Relaxed structures: Au3TaS2Te2

In strained Au3TaS2Te2, one S atom in 8 was replaced by As, Br or Sb. All runs used one cell of 32 atoms, in which the atoms and the lattice normal to the strained plane relaxed.

As substituting for S in Au3TaS2Te2 (Cmm2), under -0.8% of biaxial strain in the (010) plane (on the ordered crystal's own axes), 1 in 8, relaxed in LDA:
32
Lattice="-8.1056 -5.8809 0.0243 8.1056 -5.8809 0.0243 0 5.8425 8.729" pbc="T T T"
Ta 0.031 -5.902 0.024
Ta 8.074 -5.902 0.024
Te 2.264 -4.338 0.038
Te 5.842 -4.338 0.038
Te -5.864 -4.426 0.057
Te -2.242 -4.426 0.057
S 0.035 -7.249 1.901
S -0.035 -1.369 1.877
Au -2.047 -6.02 2.228
Au 2.048 -5.893 2.214
Au 6.058 -5.893 2.214
Au 2.047 -0.139 2.204
As 4.053 -1.592 2.306
S -4.053 -1.39 2.502
Ta 4.053 -0.067 4.341
Te -1.793 -4.406 4.386
Te 1.81 -4.422 4.442
Au -4.053 -3.022 4.371
Au 4.053 -3.002 4.364
Ta -4.053 -0.071 4.404
Te -1.81 1.459 4.418
Te 1.793 1.475 4.362
S -4.053 -1.435 6.276
S 4.053 -1.381 6.25
Au -6.083 -0.108 6.592
Au -2.022 -0.108 6.592
Au 2.045 -0.022 6.575
Au 6.061 -0.022 6.575
S -0.036 4.47 6.847
S 0.036 -1.411 6.872
Au -0.02 2.861 8.731
Au 0.02 -3.02 8.755

Br substituting for S in Au3TaS2Te2 (Cmm2), under -0.8% of biaxial strain in the (010) plane (on the ordered crystal's own axes), 1 in 8, spin-polarized, relaxed in LDA:
32
Lattice="-8.1056 -5.881 0.0412 8.1056 -5.881 0.0412 0 5.8154 8.7588" pbc="T T T"
Te 2.261 -4.367 0.052
Te 5.845 -4.367 0.052
S 0.03 -7.258 1.925
S -0.03 -1.377 1.884
Au 2.052 -5.908 2.233
Au 6.054 -5.908 2.233
Au 1.883 0.102 2.239
Au -1.883 -5.779 2.28
Br 4.053 -1.688 2.33
S -4.053 -1.417 2.493
Ta -4.053 -5.904 4.311
Au -4.053 -3.045 4.366
Ta -4.053 -0.106 4.408
Te -1.773 1.411 4.444
Te 1.767 1.514 4.44
Te 1.773 -4.47 4.485
Te -1.767 -4.367 4.481
Au 4.053 -3.164 4.802
S 4.053 -1.275 6.207
S -4.053 -1.477 6.284
Au -1.986 -5.911 6.631
Au -6.094 -0.177 6.599
Au -2.012 -0.177 6.599
Au 1.986 -0.03 6.59
S 0.029 -1.492 6.897
S -0.029 4.389 6.856
Ta -0.021 5.756 8.733
Au 0.015 -3.073 8.817
Ta 0.021 -0.125 8.774
Te -5.85 1.39 8.777
Te -2.255 1.39 8.777
Au -0.015 2.808 8.775

Sb substituting for S in Au3TaS2Te2 (Cmm2), under -0.8% of biaxial strain in the (010) plane (on the ordered crystal's own axes), 1 in 8, relaxed in LDA:
32
Lattice="-8.1056 -5.8809 0.0336 8.1056 -5.8809 0.0336 0 5.8276 8.7332" pbc="T T T"
Te 2.274 -4.342 0.041
Te 5.832 -4.342 0.041
Te -5.878 -4.422 0.077
Te -2.228 -4.422 0.077
S 0.048 -7.239 1.909
S -0.048 -1.358 1.875
Sb 4.053 -1.765 2.091
Au 2.056 -5.883 2.23
Au 6.049 -5.883 2.23
Au 2.025 -0.114 2.243
Au -2.025 -5.995 2.277
S -4.053 -1.393 2.517
Ta 4.053 -0.058 4.334
Te -1.788 -4.391 4.42
Au -4.053 -3.024 4.391
Au 4.053 -3.004 4.418
Ta -4.053 -0.084 4.426
Te -1.812 1.442 4.445
Te 1.788 1.49 4.387
Te 1.812 -4.439 4.479
S 4.053 -1.365 6.245
S -4.053 -1.446 6.301
Au -2.033 -5.913 6.608
Au -6.084 -0.123 6.619
Au -2.022 -0.123 6.619
Au 2.033 -0.032 6.574
S -0.035 4.448 6.848
S 0.035 -1.432 6.882
Au -0.007 2.849 8.741
Au 0.007 -3.032 8.774
Ta 0.041 -0.074 8.759
Ta 8.065 -0.074 8.759
